Relaxed structures from a DFT study of P on O's site in HfO2 (Pca21)

They can include metastable forms and reference structures, such as a clean host or a free molecule. Learned potentials proposed many of the starting structures, and made any amorphous part.

A periodic cell (Hf32O63P, charge +4, net moment 1 μB), relaxed in DD-RSH-CAM:
96
Lattice="10.4923 0 0 5.2462 -10.0601 0 5.2462 0 -10.1175" pbc="T T T"
Hf 15.862 -3.888 -10.098
O 6.564 -0.192 -8.963
O 14.645 -9.955 -8.911
O 19.788 -9.819 -8.853
O 11.807 -5.285 -8.873
O 9.128 -4.635 -8.877
O 11.951 -0.172 -8.856
O 17.117 -5.208 -8.831
O 14.461 -5.009 -8.835
O 16.397 -7.862 -8.331
O 8.651 -7.16 -8.342
O 5.882 -2.868 -8.3
O 11.17 -2.926 -8.331
O 13.799 -2.195 -8.339
O 13.432 -7.335 -8.15
O 8.439 -1.915 -8.15
Hf 13.141 -9.52 -7.652
Hf 18.188 -8.86 -7.585
Hf 10.044 -5.888 -7.55
Hf 12.939 -3.874 -7.587
Hf 7.603 -3.736 -7.581
Hf 5 -1.183 -7.585
Hf 15.658 -6.161 -7.499
Hf 10.457 -1.249 -7.534
P 12.041 -7.334 -7.42
O 6.48 -0.219 -6.351
O 9.072 -9.866 -6.331
O 6.456 -5.164 -6.314
O 11.714 -5.213 -6.311
O 9.013 -4.761 -6.275
O 14.338 -4.821 -6.309
O 11.742 -0.156 -6.329
O 14.429 -9.963 -6.246
O 12.433 -7.814 -5.986
O 7.141 -7.839 -5.814
O 9.79 -7.196 -5.838
O 15.016 -7.198 -5.777
O 12.391 -2.839 -5.842
O 4.522 -2.152 -5.783
O 9.815 -2.206 -5.754
O 7.138 -2.842 -5.745
Hf 13.272 -1.186 -5.051
Hf 10.574 -8.926 -5.038
Hf 15.934 -8.874 -5.022
Hf 8.031 -6.213 -4.995
Hf 5.421 -3.807 -5.026
Hf 10.692 -3.843 -4.987
Hf 8.072 -1.241 -4.974
Hf 13.384 -6.094 -4.944
O 9.277 -9.875 -3.8
O 14.528 -9.883 -3.777
O 6.665 -5.213 -3.788
O 11.948 -5.188 -3.757
O 9.317 -4.879 -3.777
O 14.553 -4.84 -3.769
O 6.647 -0.166 -3.833
O 11.918 -0.168 -3.811
O 11.245 -7.855 -3.365
O 13.861 -7.221 -3.278
O 11.243 -2.849 -3.252
O 3.341 -2.174 -3.251
O 5.979 -7.897 -3.224
O 8.599 -7.222 -3.245
O 5.978 -2.85 -3.24
O 8.607 -2.204 -3.245
Hf 12.943 -8.893 -2.56
Hf 7.71 -8.897 -2.513
Hf 5.091 -6.236 -2.502
Hf 10.35 -6.222 -2.514
Hf 7.709 -3.87 -2.533
Hf 12.964 -3.838 -2.479
Hf 5.086 -1.179 -2.534
Hf 10.335 -1.199 -2.546
O 9.092 -9.89 -1.28
O 14.333 -9.892 -1.29
O 6.491 -5.238 -1.282
O 3.852 -4.881 -1.263
O 9.084 -4.844 -1.268
O 1.232 -0.227 -1.323
O 6.481 -0.192 -1.292
O 11.69 -5.216 -1.246
O 12.384 -7.859 -0.784
O 4.528 -7.221 -0.701
O 9.721 -7.231 -0.709
O 1.899 -2.897 -0.68
O 7.143 -2.876 -0.727
O 4.505 -2.201 -0.739
O 9.785 -2.177 -0.725
O 7.099 -7.922 -0.642
Hf 5.329 -8.999 -0.163
Hf 7.995 -6.18 -0.103
Hf 2.796 -1.219 -0.084
Hf 10.708 -8.887 -0.031
Hf 13.243 -6.182 -0.018
Hf 5.415 -3.865 -0.047
Hf 8.029 -1.202 -0.016

A periodic cell (Hf32O63P, charge +3), relaxed in DD-RSH-CAM:
96
Lattice="10.4923 0 0 5.2462 -10.0601 0 5.2462 0 -10.1175" pbc="T T T"
Hf 15.868 -3.896 -10.1
O 6.572 -0.287 -8.98
O 14.653 -9.976 -8.927
O 11.826 -5.217 -8.887
O 9.143 -4.639 -8.883
O 11.963 -0.158 -8.859
O 19.795 -9.825 -8.849
O 17.121 -5.221 -8.834
O 14.474 -4.988 -8.837
O 16.397 -7.865 -8.328
O 8.665 -7.151 -8.331
O 5.873 -2.891 -8.291
O 11.175 -2.889 -8.347
O 13.8 -2.19 -8.338
O 13.435 -7.326 -8.174
O 8.462 -1.963 -8.169
Hf 13.118 -9.523 -7.672
Hf 18.2 -8.846 -7.587
Hf 12.922 -3.865 -7.578
Hf 7.602 -3.753 -7.58
Hf 5.012 -1.19 -7.59
P 11.94 -7.48 -7.523
Hf 15.621 -6.175 -7.508
Hf 10.093 -5.859 -7.53
Hf 10.448 -1.232 -7.537
O 9.088 -9.859 -6.336
O 6.429 -5.177 -6.318
O 11.665 -5.121 -6.291
O 8.991 -4.754 -6.26
O 14.307 -4.831 -6.313
O 6.494 -0.262 -6.341
O 11.747 -0.144 -6.335
O 14.429 -9.947 -6.249
O 12.374 -7.8 -5.983
O 7.137 -7.84 -5.811
O 9.776 -7.185 -5.818
O 15.005 -7.199 -5.774
O 12.383 -2.798 -5.838
O 4.518 -2.16 -5.787
O 9.808 -2.192 -5.757
O 7.137 -2.856 -5.74
Hf 10.6 -8.911 -5.057
Hf 13.278 -1.168 -5.055
Hf 15.925 -8.877 -5.033
Hf 8.029 -6.213 -5.002
Hf 13.334 -6.121 -4.988
Hf 5.409 -3.82 -5.029
Hf 10.676 -3.823 -4.977
Hf 8.067 -1.234 -4.991
O 9.283 -9.866 -3.808
O 14.526 -9.884 -3.773
O 6.654 -5.216 -3.791
O 11.935 -5.196 -3.759
O 9.307 -4.874 -3.768
O 14.534 -4.849 -3.781
O 6.653 -0.164 -3.83
O 11.914 -0.168 -3.814
O 11.235 -7.863 -3.345
O 13.846 -7.223 -3.291
O 3.339 -2.171 -3.252
O 8.607 -2.207 -3.251
O 5.972 -7.899 -3.228
O 8.587 -7.214 -3.235
O 5.973 -2.853 -3.245
O 11.245 -2.849 -3.234
Hf 12.946 -8.891 -2.554
Hf 7.711 -8.897 -2.519
Hf 5.079 -6.235 -2.515
Hf 10.343 -6.221 -2.512
Hf 7.706 -3.876 -2.534
Hf 12.965 -3.852 -2.492
Hf 5.087 -1.173 -2.543
Hf 10.331 -1.196 -2.543
O 9.093 -9.89 -1.289
O 14.339 -9.892 -1.281
O 6.488 -5.248 -1.285
O 3.853 -4.888 -1.267
O 9.081 -4.848 -1.26
O 1.234 -0.222 -1.328
O 6.481 -0.193 -1.29
O 11.693 -5.223 -1.249
O 12.394 -7.864 -0.771
O 4.52 -2.205 -0.758
O 4.534 -7.233 -0.707
O 9.729 -7.227 -0.7
O 1.908 -2.909 -0.684
O 7.15 -2.87 -0.74
O 9.79 -2.177 -0.722
O 7.108 -7.93 -0.638
Hf 5.355 -9.004 -0.13
Hf 7.997 -6.186 -0.072
Hf 2.812 -1.237 -0.09
Hf 10.706 -8.889 -0.029
Hf 13.26 -6.189 -0.005
Hf 5.424 -3.868 -0.048
Hf 8.032 -1.201 -0.012

A periodic cell (Hf32O63P, charge +2, net moment 1 μB), relaxed in DD-RSH-CAM:
96
Lattice="10.4923 0 0 5.2462 -10.0601 0 5.2462 0 -10.1175" pbc="T T T"
Hf 13.292 -6.215 -10.113
O 19.782 -9.801 -8.866
O 9.224 -4.851 -8.858
O 11.892 -0.233 -8.854
O 6.668 -0.058 -8.897
O 14.567 -9.894 -8.835
O 11.905 -5.224 -8.803
O 17.161 -5.247 -8.844
O 14.531 -4.857 -8.841
O 16.502 -7.863 -8.321
O 13.751 -7.249 -8.32
O 11.182 -2.922 -8.279
O 5.946 -2.833 -8.329
O 8.562 -2.151 -8.289
O 13.832 -2.125 -8.335
O 8.855 -7.389 -8.177
P 10.316 -8.213 -8.12
Hf 15.556 -6.2 -7.567
Hf 7.643 -3.823 -7.59
Hf 13.003 -3.806 -7.564
Hf 5.096 -1.161 -7.562
Hf 10.324 -1.23 -7.571
Hf 13.066 -8.981 -7.521
Hf 18.049 -8.987 -7.507
Hf 10.355 -5.823 -7.428
O 9.039 -9.911 -6.306
O 14.349 -9.903 -6.309
O 6.45 -5.215 -6.328
O 14.333 -4.856 -6.316
O 9.062 -4.738 -6.292
O 6.518 -0.242 -6.315
O 11.663 -0.172 -6.32
O 11.759 -5.101 -6.241
O 7.159 -7.882 -5.761
O 12.424 -7.877 -5.824
O 15.025 -7.221 -5.802
O 7.15 -2.869 -5.783
O 12.409 -2.801 -5.792
O 4.543 -2.19 -5.818
O 9.82 -7.039 -5.658
O 9.796 -2.149 -5.74
Hf 10.671 -8.832 -5.13
Hf 15.897 -8.877 -5.005
Hf 8.04 -6.194 -5.022
Hf 13.298 -6.202 -5.027
Hf 5.423 -3.851 -5.041
Hf 10.681 -3.785 -4.96
Hf 8.022 -1.2 -5.03
Hf 13.307 -1.184 -5.019
O 9.309 -9.853 -3.804
O 14.517 -9.888 -3.804
O 6.657 -5.216 -3.777
O 11.927 -5.193 -3.76
O 9.284 -4.827 -3.768
O 14.54 -4.846 -3.787
O 6.654 -0.164 -3.806
O 11.916 -0.175 -3.828
O 11.22 -7.868 -3.29
O 13.851 -7.212 -3.283
O 5.982 -2.846 -3.256
O 3.369 -2.169 -3.252
O 8.597 -2.2 -3.252
O 5.953 -7.925 -3.2
O 8.573 -7.184 -3.233
O 11.248 -2.845 -3.222
Hf 7.764 -8.907 -2.565
Hf 12.929 -8.872 -2.555
Hf 10.317 -1.192 -2.56
Hf 5.093 -6.202 -2.532
Hf 10.329 -6.209 -2.533
Hf 7.708 -3.874 -2.514
Hf 12.984 -3.844 -2.507
Hf 5.106 -1.157 -2.536
O 1.301 -0.289 -1.35
O 9.113 -9.87 -1.259
O 14.33 -9.912 -1.318
O 11.732 -5.229 -1.257
O 3.854 -4.849 -1.267
O 6.479 -0.177 -1.269
O 6.464 -5.218 -1.24
O 9.097 -4.847 -1.25
O 7.152 -7.889 -0.759
O 4.485 -7.209 -0.784
O 12.412 -7.884 -0.723
O 9.784 -7.208 -0.719
O 1.94 -2.892 -0.685
O 7.155 -2.863 -0.711
O 4.547 -2.175 -0.721
O 9.79 -2.173 -0.734
Hf 5.433 -8.935 -0.338
Hf 13.258 -6.165 -0.069
Hf 10.671 -8.891 -0.005
Hf 5.419 -3.851 -0.001
Hf 10.662 -3.857 -0.004
Hf 2.811 -1.178 -0.001
Hf 8.032 -1.199 -0.03

A periodic cell (Hf32O63P, charge +1), relaxed in DD-RSH-CAM:
96
Lattice="10.4923 0 0 5.2462 -10.0601 0 5.2462 0 -10.1175" pbc="T T T"
Hf 15.941 -8.887 -10.11
Hf 13.27 -6.224 -10.104
Hf 18.49 -6.193 -10.108
O 17.074 -5.201 -8.877
O 9.203 -4.731 -8.874
O 6.719 -0.279 -8.927
O 12.079 -0.087 -8.888
O 14.63 -9.948 -8.84
O 11.839 -5.227 -8.831
O 14.466 -4.84 -8.847
O 9.582 -9.389 -8.652
O 11.257 -2.822 -8.386
O 16.393 -7.888 -8.285
O 13.725 -7.263 -8.311
O 5.921 -2.863 -8.299
O 8.589 -2.164 -8.266
O 13.865 -2.045 -8.348
O 8.414 -7.006 -8.215
P 10.711 -8.284 -7.967
Hf 13.086 -9.057 -7.576
Hf 15.527 -6.197 -7.572
Hf 7.626 -3.825 -7.592
Hf 12.956 -3.817 -7.591
Hf 18.154 -8.784 -7.523
Hf 10.191 -5.928 -7.511
Hf 5.148 -1.171 -7.54
Hf 10.375 -1.225 -7.533
O 9.081 -9.885 -6.319
O 14.383 -9.921 -6.269
O 6.42 -5.218 -6.335
O 11.69 -5.141 -6.32
O 14.292 -4.854 -6.328
O 9.027 -4.757 -6.287
O 6.577 -0.324 -6.284
O 11.706 -0.138 -6.349
O 12.474 -7.924 -5.782
O 15.037 -7.204 -5.778
O 7.158 -2.898 -5.752
O 12.391 -2.802 -5.84
O 4.545 -2.19 -5.817
O 9.805 -2.179 -5.754
O 7.152 -7.884 -5.71
O 9.786 -7.057 -5.608
Hf 10.705 -8.837 -5.143
Hf 13.279 -6.223 -5.053
Hf 13.299 -1.159 -5.073
Hf 15.897 -8.894 -5.019
Hf 8.024 -6.189 -5.017
Hf 5.403 -3.865 -5.048
Hf 10.675 -3.844 -5
Hf 8.04 -1.22 -5.014
O 9.302 -9.856 -3.825
O 14.526 -9.899 -3.751
O 6.628 -5.231 -3.785
O 11.916 -5.207 -3.795
O 14.521 -4.857 -3.795
O 9.272 -4.83 -3.769
O 6.658 -0.171 -3.797
O 11.915 -0.189 -3.845
O 11.216 -7.884 -3.272
O 13.835 -7.223 -3.275
O 5.97 -2.859 -3.268
O 3.348 -2.175 -3.283
O 5.94 -7.944 -3.181
O 8.551 -7.172 -3.201
O 11.234 -2.862 -3.249
O 8.584 -2.204 -3.22
Hf 7.766 -8.919 -2.584
Hf 5.09 -1.163 -2.564
Hf 12.933 -8.886 -2.533
Hf 5.063 -6.219 -2.533
Hf 10.32 -6.226 -2.525
Hf 7.697 -3.9 -2.539
Hf 12.972 -3.862 -2.521
Hf 10.327 -1.218 -2.541
O 1.286 -0.254 -1.366
O 9.112 -9.879 -1.269
O 6.459 -5.24 -1.262
O 11.704 -5.218 -1.28
O 3.841 -4.869 -1.268
O 6.464 -0.205 -1.276
O 14.327 -9.91 -1.212
O 9.077 -4.856 -1.249
O 7.188 -7.904 -0.769
O 4.505 -7.219 -0.752
O 7.153 -2.895 -0.752
O 4.556 -2.208 -0.771
O 12.399 -7.878 -0.737
O 9.79 -7.2 -0.697
O 1.922 -2.891 -0.708
O 9.789 -2.171 -0.723
Hf 5.49 -8.904 -0.279
Hf 7.984 -1.262 -0.059
Hf 5.404 -3.883 -0.033
Hf 10.647 -3.88 -0.01
Hf 2.844 -1.224 -0.017

A periodic cell (Hf32O63P, net moment 1 μB), relaxed in DD-RSH-CAM:
96
Lattice="10.4923 0 0 5.2462 -10.0601 0 5.2462 0 -10.1175" pbc="T T T"
Hf 13.255 -6.244 -10.089
Hf 18.507 -6.208 -10.102
Hf 15.88 -3.879 -10.115
O 14.581 -9.929 -8.86
O 19.758 -9.875 -8.927
O 17.092 -5.212 -8.856
O 9.18 -4.712 -8.878
O 6.695 -0.255 -8.917
O 11.92 -0.184 -8.865
O 11.862 -5.2 -8.827
O 14.49 -4.875 -8.838
O 16.42 -7.903 -8.305
O 13.766 -7.267 -8.295
O 5.915 -2.85 -8.311
O 11.198 -2.886 -8.306
O 13.829 -2.163 -8.322
O 8.572 -2.138 -8.256
O 8.485 -7.08 -8.245
P 10.912 -8.032 -8
Hf 13.112 -9.06 -7.554
Hf 18.189 -8.853 -7.596
Hf 15.552 -6.211 -7.569
Hf 7.609 -3.802 -7.587
Hf 12.97 -3.835 -7.567
Hf 10.38 -1.211 -7.564
Hf 5.103 -1.118 -7.61
Hf 10.21 -5.822 -7.491
O 9.111 -9.858 -6.358
O 14.426 -9.923 -6.289
O 6.421 -5.206 -6.322
O 11.696 -5.141 -6.276
O 14.308 -4.861 -6.314
O 8.997 -4.731 -6.252
O 6.571 -0.301 -6.321
O 11.752 -0.165 -6.349
O 7.182 -7.889 -5.769
O 15.058 -7.205 -5.772
O 12.411 -2.82 -5.784
O 4.544 -2.168 -5.814
O 12.542 -7.977 -5.654
O 7.147 -2.877 -5.748
O 9.816 -2.168 -5.743
O 9.794 -7.047 -5.599
Hf 10.713 -8.819 -5.154
Hf 13.321 -1.153 -5.076
Hf 15.936 -8.894 -5.046
Hf 8.019 -6.201 -5.011
Hf 13.293 -6.221 -5.026
Hf 5.403 -3.844 -5.041
Hf 10.678 -3.818 -4.969
Hf 8.045 -1.203 -5.034
O 14.527 -9.883 -3.803
O 9.299 -9.847 -3.835
O 6.643 -5.209 -3.772
O 11.924 -5.207 -3.768
O 14.533 -4.853 -3.782
O 6.65 -0.182 -3.808
O 11.915 -0.188 -3.833
O 9.281 -4.83 -3.747
O 11.195 -7.887 -3.253
O 3.346 -2.169 -3.267
O 5.955 -7.916 -3.235
O 8.54 -7.174 -3.189
O 13.835 -7.199 -3.24
O 5.962 -2.853 -3.243
O 11.231 -2.862 -3.218
O 8.584 -2.2 -3.246
Hf 7.733 -8.908 -2.556
Hf 12.927 -8.882 -2.562
Hf 5.088 -1.15 -2.561
Hf 10.315 -1.193 -2.557
Hf 5.075 -6.22 -2.517
Hf 10.313 -6.22 -2.516
Hf 7.699 -3.876 -2.508
Hf 12.974 -3.861 -2.503
O 9.098 -9.88 -1.277
O 14.317 -9.914 -1.323
O 11.696 -5.224 -1.26
O 3.846 -4.869 -1.26
O 1.258 -0.257 -1.343
O 6.465 -0.189 -1.28
O 6.456 -5.236 -1.247
O 9.065 -4.866 -1.232
O 4.496 -7.239 -0.758
O 7.139 -7.922 -0.743
O 12.399 -7.896 -0.721
O 9.767 -7.213 -0.701
O 1.926 -2.899 -0.691
O 7.16 -2.873 -0.715
O 4.55 -2.186 -0.747
O 9.788 -2.178 -0.738
Hf 5.399 -8.961 -0.196
Hf 10.673 -8.896 -0.007
Hf 5.423 -3.852 -0.022
Hf 2.816 -1.212 -0.015
Hf 8.037 -1.183 -0.008

A periodic cell (Hf32O63P, charge -1), relaxed in DD-RSH-CAM:
96
Lattice="10.4923 0 0 5.2462 -10.0601 0 5.2462 0 -10.1175" pbc="T T T"
Hf 13.259 -6.241 -10.087
Hf 18.5 -6.196 -10.101
Hf 15.876 -3.858 -10.108
O 19.694 -9.95 -8.975
O 14.576 -9.92 -8.873
O 17.088 -5.181 -8.867
O 9.201 -4.727 -8.88
O 6.707 -0.258 -8.922
O 11.909 -0.183 -8.868
O 11.875 -5.198 -8.835
O 14.5 -4.864 -8.843
O 16.435 -7.91 -8.306
O 13.845 -7.242 -8.313
O 8.405 -7.024 -8.255
O 11.208 -2.873 -8.315
O 5.933 -2.828 -8.307
O 13.836 -2.188 -8.333
O 8.589 -2.146 -8.274
P 10.884 -8.136 -7.905
Hf 13.117 -8.985 -7.565
Hf 18.239 -8.845 -7.611
Hf 15.576 -6.206 -7.581
Hf 7.634 -3.803 -7.589
Hf 12.975 -3.838 -7.577
Hf 10.38 -1.193 -7.578
Hf 5.109 -1.074 -7.615
Hf 10.236 -5.904 -7.506
O 11.755 -0.166 -6.355
O 9.077 -9.909 -6.343
O 14.436 -9.916 -6.298
O 6.44 -5.206 -6.325
O 11.708 -5.163 -6.282
O 14.323 -4.861 -6.322
O 9.026 -4.75 -6.27
O 6.592 -0.33 -6.312
O 7.202 -7.891 -5.773
O 15.069 -7.201 -5.779
O 12.413 -2.836 -5.787
O 4.55 -2.174 -5.804
O 9.819 -2.171 -5.756
O 7.171 -2.893 -5.74
O 12.568 -7.989 -5.606
O 9.805 -7.031 -5.549
Hf 10.713 -8.826 -5.183
Hf 15.944 -8.895 -5.065
Hf 13.311 -1.168 -5.074
Hf 8.024 -6.193 -5.015
Hf 13.302 -6.215 -5.027
Hf 5.412 -3.839 -5.05
Hf 10.675 -3.832 -4.994
Hf 8.053 -1.193 -5.048
O 14.529 -9.875 -3.813
O 9.294 -9.844 -3.84
O 6.645 -5.207 -3.772
O 11.924 -5.205 -3.774
O 14.536 -4.85 -3.79
O 9.279 -4.819 -3.751
O 6.647 -0.184 -3.811
O 11.91 -0.184 -3.832
O 3.344 -2.168 -3.259
O 5.953 -7.904 -3.248
O 11.192 -7.887 -3.243
O 8.529 -7.165 -3.177
O 13.836 -7.187 -3.223
O 5.958 -2.85 -3.247
O 11.226 -2.853 -3.237
O 8.579 -2.188 -3.243
Hf 7.72 -8.9 -2.551
Hf 12.924 -8.878 -2.572
Hf 10.314 -1.178 -2.554
Hf 5.085 -1.143 -2.57
Hf 5.076 -6.215 -2.513
Hf 10.308 -6.221 -2.522
Hf 7.698 -3.868 -2.51
Hf 12.962 -3.856 -2.508
O 9.095 -9.876 -1.286
O 14.313 -9.902 -1.333
O 11.683 -5.209 -1.265
O 3.839 -4.859 -1.268
O 1.246 -0.24 -1.333
O 6.461 -0.186 -1.284
O 6.449 -5.236 -1.25
O 9.057 -4.865 -1.234
O 4.555 -2.181 -0.75
O 9.78 -2.177 -0.755
O 7.138 -7.915 -0.737
O 12.403 -7.89 -0.726
O 4.506 -7.22 -0.728
O 9.773 -7.21 -0.708
O 1.922 -2.886 -0.702
O 7.156 -2.888 -0.723
Hf 5.386 -8.944 -0.129
Hf 10.679 -8.89 -0.004
Hf 5.417 -3.852 -0.017
Hf 2.816 -1.2 -0.019
Hf 8.023 -1.184 -0.021

A periodic cell (Hf32O63P, charge +4, atomic moments summing to 0.7 μB), relaxed in r2SCAN:
96
Lattice="10.4923 0 0 5.2462 -10.0601 0 5.2462 0 -10.1175" pbc="T T T"
Hf 7.997 -1.142 -10.102
O 9.18 -4.826 -8.969
O 19.676 -9.804 -8.879
O 17.166 -5.289 -8.853
O 12.025 -5.137 -8.921
O 14.576 -4.851 -8.857
O 11.752 -0.405 -8.883
O 14.494 -9.871 -8.834
O 6.591 -0.032 -8.839
O 16.512 -7.934 -8.329
O 13.77 -7.223 -8.321
O 5.924 -2.843 -8.329
O 8.499 -2.157 -8.289
O 13.787 -2.106 -8.322
O 10.838 -7.753 -8.161
O 11.061 -3.107 -8.146
Hf 10.518 -5.562 -7.658
Hf 17.914 -9.206 -7.555
Hf 15.56 -6.229 -7.59
Hf 7.621 -3.85 -7.592
Hf 10.226 -1.287 -7.585
Hf 5.068 -1.159 -7.594
Hf 13.027 -8.927 -7.507
Hf 13.073 -3.786 -7.542
P 9.415 -7.739 -7.428
O 9.102 -4.8 -6.354
O 9.095 -9.875 -6.312
O 14.326 -9.916 -6.318
O 6.449 -5.23 -6.335
O 14.365 -4.865 -6.333
O 11.64 -0.276 -6.277
O 6.471 -0.221 -6.315
O 11.809 -5.141 -6.247
O 9.812 -7.267 -5.962
O 7.172 -7.895 -5.823
O 12.4 -7.898 -5.765
O 15.02 -7.243 -5.802
O 7.155 -2.884 -5.773
O 4.536 -2.183 -5.83
O 12.448 -2.831 -5.745
O 9.772 -2.182 -5.737
Hf 5.404 -3.846 -5.057
Hf 10.764 -9.003 -4.95
Hf 15.904 -8.878 -5.003
Hf 7.954 -6.162 -5.041
Hf 13.315 -6.215 -5.029
Hf 10.699 -3.794 -4.983
Hf 8.048 -1.222 -5.032
Hf 13.318 -1.188 -4.991
O 9.323 -9.893 -3.759
O 14.532 -9.866 -3.792
O 6.651 -5.221 -3.804
O 11.903 -5.219 -3.78
O 9.27 -4.855 -3.836
O 14.538 -4.853 -3.816
O 6.684 -0.199 -3.773
O 11.939 -0.161 -3.78
O 11.225 -7.875 -3.268
O 8.606 -7.227 -3.349
O 5.963 -7.875 -3.235
O 13.836 -7.187 -3.213
O 5.954 -2.86 -3.242
O 11.216 -2.834 -3.237
O 3.361 -2.175 -3.242
O 8.59 -2.174 -3.229
Hf 10.313 -6.197 -2.564
Hf 12.952 -3.832 -2.553
Hf 7.72 -8.871 -2.519
Hf 12.955 -8.857 -2.505
Hf 5.085 -6.191 -2.522
Hf 7.704 -3.852 -2.538
Hf 5.089 -1.191 -2.484
Hf 10.327 -1.157 -2.538
O 14.357 -9.847 -1.286
O 6.47 -5.212 -1.284
O 11.707 -5.206 -1.295
O 3.857 -4.793 -1.33
O 9.102 -4.827 -1.293
O 1.215 -0.198 -1.271
O 6.472 -0.156 -1.268
O 9.065 -9.866 -1.248
O 9.774 -7.226 -0.773
O 7.108 -7.866 -0.701
O 12.405 -7.876 -0.686
O 1.922 -2.859 -0.714
O 7.137 -2.834 -0.731
O 9.774 -2.151 -0.717
O 4.528 -2.129 -0.672
O 4.484 -7.163 -0.64
Hf 13.204 -6.09 -0.166
Hf 5.375 -8.91 -0.107
Hf 5.423 -3.813 -0.091
Hf 8.039 -1.165 -0.051
Hf 10.624 -8.91 -0.021
Hf 8.088 -6.205 -0.038
Hf 10.654 -3.831 -0.02

A periodic cell (Hf32O63P, charge +2, atomic moments summing to 0.7 μB), relaxed in r2SCAN:
96
Lattice="10.4923 0 0 5.2462 -10.0601 0 5.2462 0 -10.1175" pbc="T T T"
O 11.913 -5.287 -8.868
O 14.538 -4.952 -8.9
O 9.271 -4.787 -8.858
O 6.596 -0.199 -8.866
O 14.527 -9.859 -8.809
O 19.781 -9.829 -8.846
O 17.19 -5.206 -8.839
O 11.906 -0.18 -8.845
O 16.365 -7.844 -8.311
O 8.624 -7.22 -8.308
O 5.929 -2.883 -8.278
O 11.203 -2.903 -8.324
O 13.805 -2.189 -8.321
O 8.552 -2.105 -8.27
O 11.466 -7.72 -8.174
P 12.967 -6.894 -8.126
Hf 18.174 -8.889 -7.572
Hf 12.961 -3.865 -7.565
Hf 7.697 -3.803 -7.577
Hf 5.014 -1.203 -7.596
Hf 10.377 -1.218 -7.569
Hf 10.184 -6.104 -7.517
Hf 15.681 -6.107 -7.528
Hf 12.97 -9.279 -7.438
O 9.073 -9.866 -6.331
O 6.481 -5.197 -6.312
O 11.668 -5.189 -6.309
O 9.043 -4.852 -6.325
O 14.387 -4.775 -6.318
O 6.437 -0.304 -6.294
O 11.711 -0.182 -6.32
O 14.383 -9.979 -6.242
O 7.164 -7.876 -5.789
O 9.79 -7.203 -5.753
O 15.059 -7.207 -5.812
O 12.422 -2.845 -5.805
O 4.536 -2.156 -5.773
O 9.798 -2.224 -5.784
O 7.181 -2.885 -5.732
O 12.45 -8.052 -5.642
Hf 13.298 -6.258 -5.135
Hf 10.665 -8.895 -5.029
Hf 15.923 -8.891 -5.032
Hf 8.033 -6.213 -5.014
Hf 10.687 -3.851 -5.025
Hf 5.402 -3.831 -5.036
Hf 8.063 -1.245 -4.964
Hf 13.296 -1.175 -5.047
O 9.279 -9.864 -3.781
O 14.55 -9.888 -3.763
O 6.646 -5.214 -3.807
O 11.934 -5.246 -3.808
O 14.521 -4.858 -3.809
O 9.291 -4.848 -3.83
O 6.659 -0.212 -3.773
O 11.915 -0.193 -3.793
O 5.97 -7.884 -3.272
O 13.834 -7.218 -3.279
O 11.187 -7.91 -3.225
O 8.568 -7.16 -3.19
O 11.227 -2.869 -3.242
O 5.959 -2.838 -3.24
O 3.348 -2.178 -3.244
O 8.616 -2.179 -3.212
Hf 5.055 -6.216 -2.56
Hf 10.387 -6.181 -2.572
Hf 7.688 -3.838 -2.568
Hf 7.709 -8.891 -2.537
Hf 12.946 -8.882 -2.539
Hf 12.972 -3.874 -2.542
Hf 5.081 -1.153 -2.52
Hf 10.358 -1.184 -2.514
O 9.168 -4.733 -1.352
O 14.354 -9.852 -1.262
O 6.461 -5.185 -1.323
O 11.736 -5.23 -1.263
O 3.856 -4.842 -1.272
O 1.23 -0.191 -1.273
O 6.473 -0.191 -1.252
O 9.087 -9.863 -1.245
O 7.116 -7.888 -0.777
O 9.783 -7.195 -0.754
O 12.414 -7.887 -0.709
O 4.552 -7.201 -0.715
O 1.933 -2.861 -0.708
O 7.176 -2.861 -0.724
O 4.542 -2.162 -0.701
O 9.816 -2.134 -0.677
Hf 8.058 -6.161 -0.327
Hf 5.395 -8.927 -0.07
Hf 10.669 -8.874 0
Hf 13.299 -6.198 -0.011
Hf 10.684 -3.853 -0.006
Hf 5.413 -3.831 -0.033
Hf 2.8 -1.176 -0.008
Hf 8.042 -1.169 -0.011
